K6PbGeSe6 (Cm)

K6PbGeSe6 was built from K3GeSe3 (C2/m) by replacing 50% of the Ge by Pb in an ordered pattern.

Method
Structure relaxed by r2SCAN in our DFT code. Also run on that structure: the hybrid HSE06 (VASP). Relaxed separately: PBEsol (our DFT code).

Computing times, on virtual CPUs of a shared AMD EPYC server
Method | k-points | One run
r2SCAN (our DFT code) | 4×4×3 | 86 s on 2 CPUs
PBEsol (our DFT code) | 4×4×3 | 85 s on 1 CPU
r2SCAN+D3(BJ) (VASP) | 4×4×3 | not given
TASK (GPAW) | 4×4×3 | not given
HSE06 (VASP) | 2×2×2 | not given
PBEsol0 (our DFT code) | 2×2×2 | 55 s on 2 CPUs
One run is the wall time to compute the 14-atom cell from scratch, at fixed geometry with those k-points, plus any analysis of its bands, orbitals and charges, which differs between methods.

Spin-orbit coupling is left out of the properties listed below, though the crystal holds Pb.

Structure
The crystal is monoclinic (Cm). Its primitive cell in POSCAR format:
K6PbGeSe6
1.0
2.0804 -4.1225 -6.5603
2.0804 -4.1225 6.5603
-8.6893 -0.0066 0
K Pb Ge Se
6 1 1 6
Direct
0.9936 0.4929 0.9939
0.4929 0.9936 0.9939
0.8436 0.1645 0.5022
0.1645 0.8436 0.5022
0.2909 0.2909 0.3167
0.7052 0.7052 0.6794
0.3903 0.3903 0.857
0.6381 0.6381 0.181
0.1053 0.1053 0.863
0.8745 0.8745 0.1436
0.7513 0.4519 0.3048
0.2382 0.5598 0.6787
0.5598 0.2382 0.6787
0.4519 0.7513 0.3048

Properties
Band gap (eV): r2SCAN gives 1.50, HSE06 gives 1.95, PBEsol gives 1.17
Formation energy (eV/atom): r2SCAN gives −1.117, PBEsol gives −0.918
Volume per atom (Å³): r2SCAN gives 33.58, PBEsol gives 32.54
Mean static permittivity: r2SCAN gives 10.5, PBEsol gives 11.9
Bulk modulus (GPa): PBEsol gives 17

In r2SCAN the gap is nearly direct; the valence edge is mainly Se p. The hybrid PBEsol0 in our DFT code disagrees on the band gap, giving 2.53 eV.

Stability
At 0 K, r2SCAN finds no imaginary vibration at the zone centre. Its r2SCAN energy of mixing from K3GeSe3 and K3PbSe3 in the C2/m structure is −3 meV/atom.